Relaxed structures: In2GaAlN4

Biaxial strain was applied to In2GaAlN4 in the (11-20) plane. Positive strain is tensile. The atoms and the rest of the lattice relaxed, so that the only stress is the imposed one.

In2GaAlN4 (P3m1), relaxed in SCAN (GPAW):
{"group": "P3m1", "cell": {"a": 3.335, "c": 10.954}, "sites": [["Al", "1b", "1/3", "2/3", 0.9973], ["Ga", "1b", "1/3", "2/3", 0.4981], ["In", "1c", "2/3", "1/3", 0.2454], ["In", "1c", "2/3", "1/3", 0.7515], ["N", "1b", "1/3", "2/3", 0.3203], ["N", "1b", "1/3", "2/3", 0.8271], ["N", "1c", "2/3", "1/3", 0.0463], ["N", "1c", "2/3", "1/3", 0.554]]}

In2GaAlN4 (P3m1), +0.5% biaxial strain in the (11-20) plane, relaxed in PBE (VASP):
{"group": "Cm", "cell": {"a": 5.861, "b": 3.355, "c": 11.119, "beta": 90.0}, "sites": [["Al", "2a", 0.1667, 0.5, 0.0029], ["Ga", "2a", 0.1667, 0.5, 0.5025], ["In", "2a", 0.3338, 0, 0.2492], ["In", "2a", 0.3338, 0, 0.7545], ["N", "2a", 0.1657, 0.5, 0.1721], ["N", "2a", 0.1657, 0.5, 0.6779], ["N", "2a", 0.3338, 0, 0.9537], ["N", "2a", 0.334, 0, 0.4473]]}

In2GaAlN4 (P3m1), +1% biaxial strain in the (11-20) plane, relaxed in PBE (VASP):
{"group": "Cm", "cell": {"a": 5.89, "b": 3.343, "c": 11.174, "beta": 90.0}, "sites": [["Al", "2a", 0.1667, 0.5, 0.003], ["Ga", "2a", 0.1667, 0.5, 0.5027], ["In", "2a", 0.3342, 0, 0.2493], ["In", "2a", 0.3342, 0, 0.7547], ["N", "2a", 0.1647, 0.5, 0.1719], ["N", "2a", 0.1647, 0.5, 0.6778], ["N", "2a", 0.3342, 0, 0.9535], ["N", "2a", 0.3345, 0, 0.4471]]}

In2GaAlN4 (P3m1), +1.5% biaxial strain in the (11-20) plane, relaxed in PBE (VASP):
{"group": "Cm", "cell": {"a": 5.919, "b": 3.333, "c": 11.229, "beta": 90.0}, "sites": [["Al", "2a", 0.1668, 0.5, 0.0032], ["Ga", "2a", 0.1667, 0.5, 0.5029], ["In", "2a", 0.3346, 0, 0.2493], ["In", "2a", 0.3347, 0, 0.7547], ["N", "2a", 0.1638, 0.5, 0.1717], ["N", "2a", 0.1639, 0.5, 0.6777], ["N", "2a", 0.3345, 0, 0.9534], ["N", "2a", 0.335, 0, 0.4469]]}

In2GaAlN4 (P3m1), +1.5% biaxial strain in the (11-20) plane, relaxed in SCAN (GPAW):
{"group": "Cm", "cell": {"a": 5.864, "b": 3.297, "c": 11.118, "beta": 90.0}, "sites": [["Al", "2a", 0.1677, 0.5, 0.0033], ["Ga", "2a", 0.1672, 0.5, 0.5026], ["In", "2a", 0.3337, 0, 0.7549], ["In", "2a", 0.3338, 0, 0.2491], ["N", "2a", 0.1624, 0.5, 0.6791], ["N", "2a", 0.1625, 0.5, 0.1723], ["N", "2a", 0.3361, 0, 0.9531], ["N", "2a", 0.3366, 0, 0.4456]]}

In2GaAlN4 (P3m1), +1.5% biaxial strain in the (11-20) plane, other dimensions held, relaxed in PBE (VASP):
{"group": "Cm", "cell": {"a": 5.919, "b": 3.367, "c": 11.229, "beta": 90.0}, "sites": [["Al", "2a", 0.1668, 0.5, 0.0032], ["Ga", "2a", 0.1667, 0.5, 0.5028], ["In", "2a", 0.3341, 0, 0.2489], ["In", "2a", 0.3341, 0, 0.7544], ["N", "2a", 0.165, 0.5, 0.172], ["N", "2a", 0.165, 0.5, 0.678], ["N", "2a", 0.334, 0, 0.9536], ["N", "2a", 0.3343, 0, 0.447]]}
